TiZr2WSi4 (Pmm2)

TiZr2WSi4 was derived from TiZr2TaSi4 (Pmm2; itself made from TiSi by substitution) by replacing Ta by W.

Method
The geometry is from PBEsol (VASP, 450 eV cutoff) under symmetry constraints. Values from the machine-learned potential MACE-MPA-0 follow a separate relaxation.

Computing times, on virtual CPUs of a shared server
Method | k-points | One run
PBEsol (VASP) | 9×5×7 | 2.1 min on 1 CPU
TPSS (VASP) | 9×5×7 | 3 min on 2 CPUs
MACE-MPA-0 | n/a | under 1 s on 1 CPU
One run is the wall time to compute the 8-atom cell from scratch, at fixed geometry with those k-points, plus any analysis of its bands, orbitals and charges, which differs between methods.

A machine-learned potential finds that this structure, once disturbed, distorts and gains at least 205 meV per atom. The density of states is a broadened average over interpolated bands, and can be 20% or more from the value at the Fermi level itself.

Structure
Orthorhombic, Pmm2 (No. 25), with a = 3.624 Å, b = 7.388 Å, c = 4.844 Å
Si 2g (0, 0.242, 0.614), 2h (1/2, 0.263, 0.979)
Ti 1b (0, 1/2, 0.985)
Zr 1d (1/2, 1/2, 0.473), 1a (0, 0, 0.137)
W 1c (1/2, 0, 0.624)

Properties
Formation energy (eV/atom): PBEsol gives −0.478, MACE-MPA-0 gives −0.412
Volume per atom (Å³): PBEsol gives 16.21, MACE-MPA-0 gives 16.48
Density of states at E_F (states/eV per atom): PBEsol gives 0.46

It has no band gap in PBEsol, and the states at the Fermi level are mainly Zr d, W d and Ti d.

Stability
At 0 K, MACE-MPA-0 finds it unstable against strain.